Crystal record: ScVNO (P4/mmm)

ScVNO was modelled from LuVNO (P4/mmm) by replacing Lu by Sc.

We optimised the atoms and lattice with plane-wave HSE06 in VASP, keeping the symmetry. We then ran r2SCAN+SOC (VASP) on the result. For comparison we relaxed it with r2SCAN (VASP) and the machine-learned potential PET-OMat-S.

Computing times, on virtual CPUs of a shared Intel Xeon server
Method | k-points | One run
HSE06 (VASP) | 3×3×3 | not given
r2SCAN (VASP) | 8×8×8 | not given
r2SCAN+SOC (VASP) | 8×8×8 | not given
TPSS (VASP) | 8×8×8 | not given
mTASK (VASP) | 8×8×8 | not given
PET-OMat-S | n/a | under 1 s on 1 CPU
PBEsol+DMFT (w2dynamics) | 20×20×14 | 4.2 min on 8 CPUs
One run is the wall time to compute the 8-atom cell from scratch, at fixed geometry with those k-points, plus any analysis of its bands, orbitals and charges, which differs between methods. Semilocal runs correct the energies, forces and stresses of HSE06 (VASP) for a coarse k-mesh, and a single run's time leaves them out. DMFT's k-points and times are for primitive cells, which can have fewer atoms, and one run covers its bands and all the iterations of its loop.

The HSE06 k-mesh is coarse, which can put its gap about 0.1 eV off. Bulk ScVNO was computed with one antiparallel order, which can lower its symmetry. At its relaxed geometry under PBEsol, the parallel order ends about 285 meV per magnetic atom higher, and no other order was tried. That test may not hold for HSE06, which finds much larger moments.

The crystal is tetragonal (P4/mmm). Its 8-atom cell in fractional coordinates:
a, b, c = 4.402, 4.402, 5.349 Å; α, β, γ = 65.7°, 65.7°, 90°
N 0.5 0 0
N 0 0.5 0
O 0.25 0.25 0.5
O 0.75 0.75 0.5
V 0.75 0.25 0.5
V 0.25 0.75 0.5
Sc 0 0 0
Sc 0.5 0.5 0

At 0 K, PET-OMat-S finds no imaginary vibration in a supercell of 64 atoms.

Band gap (eV): HSE06 gives 1.33, r2SCAN gives 0.29, r2SCAN+SOC gives 0.29
Formation energy (eV/atom): HSE06 gives −2.405, r2SCAN gives −2.315
Volume per atom (Å³): HSE06 gives 10.54, r2SCAN gives 10.54, PET-OMat-S gives 11.05
Bulk modulus (GPa): PET-OMat-S gives 186

Dynamical mean-field theory (PBEsol+DMFT in w2dynamics; U = 5.8 eV and J = 0.64 eV on V d; a static U of 6 eV on N p and 8 eV on O p) describes the paramagnet at 600 K. Such results depend on U and J, and a gap is typically 0.6 eV off. The paramagnet is an insulator, whose states are 78% V d just below the gap and 43% just above. It has a gap of about 0.7 eV and unscreened d moments of up to 2.8 μB.